Relaxed structures: AuAl2

The amount of Mg in AuAl2 was varied, by putting it in place of one Al atom in cells of 48, 24 and 12 atoms. In each cell the atoms and the lattice relaxed.

AuAl2 (Fm-3m), relaxed in AM05 (Quantum ESPRESSO):
{"group": "Fm-3m", "cell": {"a": 6.003}, "sites": [["Al", "8c", 0.25, 0.25, 0.25], ["Au", "4a", 0, 0, 0]]}

Mg substituting for Al in AuAl2 (Fm-3m), 3.12% Mg, relaxed in r2SCAN (our DFT code):
{"group": "I-43m", "cell": {"a": 12.043}, "sites": [["Al", "6b", 0, 0, 0.5], ["Al", "8c", 0.2477, 0.2477, 0.2477], ["Al", "12d", 0, 0.25, 0.5], ["Al", "12e", 0, 0, 0.2506], ["Al", "24g", 0, 0.2499, 0.7501], ["Au", "8c", 0.1281, 0.1281, 0.8719], ["Au", "24g", 0.1246, 0.3752, 0.6248], ["Mg", "2a", 0, 0, 0]]}

Mg substituting for Al in AuAl2 (Fm-3m), 3.12% Mg, relaxed in PBEsol (our DFT code):
{"group": "I-43m", "cell": {"a": 12.026}, "sites": [["Al", "6b", 0, 0, 0.5], ["Al", "8c", 0.2477, 0.2477, 0.2477], ["Al", "12d", 0, 0.25, 0.5], ["Al", "12e", 0, 0, 0.2503], ["Al", "24g", 0.0001, 0.25, 0.25], ["Au", "8c", 0.1283, 0.1283, 0.8717], ["Au", "24g", 0.1246, 0.3752, 0.6248], ["Mg", "2a", 0, 0, 0]]}

Mg substituting for Al in AuAl2 (Fm-3m), 3.12% Mg, relaxed in HSE06 (our DFT code):
{"group": "I-43m", "cell": {"a": 12.055}, "sites": [["Al", "6b", 0, 0, 0.5], ["Al", "8c", 0.2475, 0.2475, 0.2475], ["Al", "12d", 0, 0.25, 0.5], ["Al", "12e", 0, 0, 0.2509], ["Al", "24g", 0.0002, 0.2498, 0.2498], ["Au", "8c", 0.1282, 0.1282, 0.8718], ["Au", "24g", 0.1244, 0.3751, 0.6249], ["Mg", "2a", 0, 0, 0]]}

Mg substituting for Al in AuAl2 (Fm-3m), 6.25% Mg, relaxed in r2SCAN (our DFT code):
{"group": "F-43m", "cell": {"a": 12.059}, "sites": [["Al", "4b", 0, 0, 0.5], ["Al", "4c", 0.25, 0.25, 0.25], ["Al", "4d", 0.25, 0.25, 0.75], ["Al", "24f", 0, 0, 0.2508], ["Al", "24g", 0.0007, 0.25, 0.75], ["Au", "16e", 0.1249, 0.1249, 0.6249], ["Au", "16e", 0.1274, 0.1274, 0.1274], ["Mg", "4a", 0, 0, 0]]}

Mg substituting for Al in AuAl2 (Fm-3m), 6.25% Mg, relaxed in PBEsol (our DFT code):
{"group": "F-43m", "cell": {"a": 12.043}, "sites": [["Al", "4b", 0, 0, 0.5], ["Al", "4c", 0.25, 0.25, 0.25], ["Al", "4d", 0.25, 0.25, 0.75], ["Al", "24f", 0, 0, 0.2507], ["Al", "24g", 0.0008, 0.25, 0.75], ["Au", "16e", 0.1249, 0.1249, 0.6249], ["Au", "16e", 0.1274, 0.1274, 0.1274], ["Mg", "4a", 0, 0, 0]]}

Mg substituting for Al in AuAl2 (Fm-3m), 6.25% Mg, relaxed in HSE06 (our DFT code):
{"group": "F-43m", "cell": {"a": 12.074}, "sites": [["Al", "4b", 0, 0, 0.5], ["Al", "4c", 0.25, 0.25, 0.25], ["Al", "4d", 0.25, 0.25, 0.75], ["Al", "24f", 0, 0, 0.251], ["Al", "24g", 0.0008, 0.25, 0.75], ["Au", "16e", 0.1249, 0.1249, 0.6249], ["Au", "16e", 0.1274, 0.1274, 0.1274], ["Mg", "4a", 0, 0, 0]]}

Mg substituting for Al in AuAl2 (Fm-3m), 12.5% Mg, relaxed in r2SCAN (our DFT code):
{"group": "P-43m", "cell": {"a": 6.055}, "sites": [["Al", "1b", 0.5, 0.5, 0.5], ["Al", "3c", 0, 0.5, 0.5], ["Al", "3d", 0, 0, 0.5], ["Au", "4e", 0.2553, 0.2553, 0.7447], ["Mg", "1a", 0, 0, 0]]}

Mg substituting for Al in AuAl2 (Fm-3m), 12.5% Mg, relaxed in PBEsol (our DFT code):
{"group": "P-43m", "cell": {"a": 6.047}, "sites": [["Al", "1b", 0.5, 0.5, 0.5], ["Al", "3c", 0, 0.5, 0.5], ["Al", "3d", 0, 0, 0.5], ["Au", "4e", 0.2554, 0.2554, 0.7446], ["Mg", "1a", 0, 0, 0]]}

Mg substituting for Al in AuAl2 (Fm-3m), 12.5% Mg, relaxed in AM05 (Quantum ESPRESSO):
{"group": "P-43m", "cell": {"a": 6.047}, "sites": [["Al", "1b", 0.5, 0.5, 0.5], ["Al", "3c", 0, 0.5, 0.5], ["Al", "3d", 0, 0, 0.5], ["Au", "4e", 0.2554, 0.2554, 0.7446], ["Mg", "1a", 0, 0, 0]]}

Mg substituting for Al in AuAl2 (Fm-3m), 12.5% Mg, relaxed in MS2 (GPAW):
{"group": "P-43m", "cell": {"a": 6.058}, "sites": [["Al", "1b", 0.5, 0.5, 0.5], ["Al", "3c", 0, 0.5, 0.5], ["Al", "3d", 0, 0, 0.5], ["Au", "4e", 0.2552, 0.2552, 0.7448], ["Mg", "1a", 0, 0, 0]]}

Mg substituting for Al in AuAl2 (Fm-3m), 12.5% Mg, relaxed in HISS (our DFT code):
{"group": "P-43m", "cell": {"a": 6.053}, "sites": [["Al", "1b", 0.5, 0.5, 0.5], ["Al", "3c", 0, 0.5, 0.5], ["Al", "3d", 0, 0, 0.5], ["Au", "4e", 0.2556, 0.2556, 0.7444], ["Mg", "1a", 0, 0, 0]]}

Mg substituting for Al in AuAl2 (Fm-3m), 12.5% Mg, relaxed in HSE06 (our DFT code):
{"group": "P-43m", "cell": {"a": 6.065}, "sites": [["Al", "1b", 0.5, 0.5, 0.5], ["Al", "3c", 0, 0.5, 0.5], ["Al", "3d", 0, 0, 0.5], ["Au", "4e", 0.2555, 0.2555, 0.7445], ["Mg", "1a", 0, 0, 0]]}

Mg substituting for Al in AuAl2 (Fm-3m), 12.5% Mg, relaxed in optB88-vdW (CP2K):
{"group": "P-43m", "cell": {"a": 6.1}, "sites": [["Al", "1b", 0.5, 0.5, 0.5], ["Al", "3c", 0, 0.5, 0.5], ["Al", "3d", 0, 0, 0.5], ["Au", "4e", 0.2557, 0.2557, 0.7443], ["Mg", "1a", 0, 0, 0]]}
